Relaxed structures: LuAgSi

Shear strain was applied to LuAgSi between [1-100] and [11-20]. The strain is the decrease of the right angle between them, in hundredths of a radian. Indices refer to the conventional cell of the ordered crystal (P-62m). Only the atoms relaxed in the strained cells.

LuAgSi (P-62m), relaxed in r2SCAN (VASP):
{"group": "P-62m", "cell": {"a": 6.909, "c": 4.119}, "sites": [["Ag", "3f", 0, 0.2512, 0], ["Lu", "3g", 0, 0.5812, 0.5], ["Si", "1b", 0, 0, 0.5], ["Si", "2c", "1/3", "2/3", 0]]}

LuAgSi (P-62m), relaxed in PBEsol (GPAW):
{"group": "P-62m", "cell": {"a": 6.83, "c": 4.088}, "sites": [["Ag", "3f", 0, 0.2501, 0], ["Lu", "3g", 0, 0.5796, 0.5], ["Si", "1b", 0, 0, 0.5], ["Si", "2c", "1/3", "2/3", 0]]}

LuAgSi (P-62m), +1.12% shear strain between [1-100] and [11-20], relaxed in r2SCAN (VASP):
{"group": "Pm", "cell": {"a": 6.876, "b": 4.119, "c": 6.909, "beta": 119.52}, "sites": [["Ag", "1a", 0.0003, 0, 0.2513], ["Ag", "1a", 0.2512, 0, 0.0001], ["Ag", "1a", 0.7488, 0, 0.7487], ["Lu", "1b", 0.4182, 0.5, 0.4183], ["Lu", "1b", 0.5808, 0.5, 0], ["Lu", "1b", 0.9999, 0.5, 0.5812], ["Si", "1a", 0.3332, 0, 0.6667], ["Si", "1a", 0.6665, 0, 0.3331], ["Si", "1b", 0.0011, 0.5, 0.0005]]}

LuAgSi (P-62m), +1.12% shear strain between [1-100] and [11-20], relaxed in PBEsol (GPAW):
{"group": "Pm", "cell": {"a": 6.797, "b": 4.088, "c": 6.83, "beta": 119.52}, "sites": [["Ag", "1a", 0.0004, 0, 0.2504], ["Ag", "1a", 0.2503, 0, 0.0002], ["Ag", "1a", 0.75, 0, 0.7498], ["Lu", "1b", 0.4201, 0.5, 0.4204], ["Lu", "1b", 0.5792, 0.5, 0.9997], ["Lu", "1b", 0.9994, 0.5, 0.5793], ["Si", "1a", 0.333, 0, 0.6667], ["Si", "1a", 0.6663, 0, 0.3329], ["Si", "1b", 0.0013, 0.5, 0.0007]]}

LuAgSi (P-62m), +2.25% shear strain between [1-100] and [11-20], relaxed in r2SCAN (VASP):
{"group": "Pm", "cell": {"a": 6.842, "b": 4.119, "c": 6.909, "beta": 119.03}, "sites": [["Ag", "1a", 0.0006, 0, 0.2514], ["Ag", "1a", 0.2511, 0, 0.0003], ["Ag", "1a", 0.7489, 0, 0.7485], ["Lu", "1b", 0.4178, 0.5, 0.4182], ["Lu", "1b", 0.5804, 0.5, 0.9999], ["Lu", "1b", 0.9997, 0.5, 0.581], ["Si", "1a", 0.333, 0, 0.6668], ["Si", "1a", 0.6662, 0, 0.3328], ["Si", "1b", 0.0022, 0.5, 0.0011]]}

LuAgSi (P-62m), +2.25% shear strain between [1-100] and [11-20], relaxed in PBEsol (GPAW):
{"group": "Pm", "cell": {"a": 6.763, "b": 4.088, "c": 6.83, "beta": 119.03}, "sites": [["Ag", "1a", 0.0009, 0, 0.2506], ["Ag", "1a", 0.2504, 0, 0.0004], ["Ag", "1a", 0.7502, 0, 0.7497], ["Lu", "1b", 0.4197, 0.5, 0.4203], ["Lu", "1b", 0.5789, 0.5, 0.9994], ["Lu", "1b", 0.9988, 0.5, 0.579], ["Si", "1a", 0.3326, 0, 0.6667], ["Si", "1a", 0.6659, 0, 0.3325], ["Si", "1b", 0.0026, 0.5, 0.0013]]}

LuAgSi (P-62m), +3.38% shear strain between [1-100] and [11-20], relaxed in r2SCAN (VASP):
{"group": "Pm", "cell": {"a": 6.808, "b": 4.119, "c": 6.91, "beta": 118.54}, "sites": [["Ag", "1a", 0.0009, 0, 0.2515], ["Ag", "1a", 0.2511, 0, 0.0004], ["Ag", "1a", 0.7491, 0, 0.7484], ["Lu", "1b", 0.4175, 0.5, 0.4183], ["Lu", "1b", 0.5799, 0.5, 0.9997], ["Lu", "1b", 0.9993, 0.5, 0.5806], ["Si", "1a", 0.3328, 0, 0.667], ["Si", "1a", 0.6659, 0, 0.3325], ["Si", "1b", 0.0034, 0.5, 0.0017]]}

LuAgSi (P-62m), +3.38% shear strain between [1-100] and [11-20], relaxed in PBEsol (GPAW):
{"group": "Pm", "cell": {"a": 6.73, "b": 4.088, "c": 6.831, "beta": 118.54}, "sites": [["Ag", "1a", 0.0013, 0, 0.2508], ["Ag", "1a", 0.2505, 0, 0.0005], ["Ag", "1a", 0.7503, 0, 0.7496], ["Lu", "1b", 0.4194, 0.5, 0.4202], ["Lu", "1b", 0.5786, 0.5, 0.9991], ["Lu", "1b", 0.9982, 0.5, 0.5788], ["Si", "1a", 0.3323, 0, 0.6668], ["Si", "1a", 0.6655, 0, 0.3321], ["Si", "1b", 0.0039, 0.5, 0.0021]]}
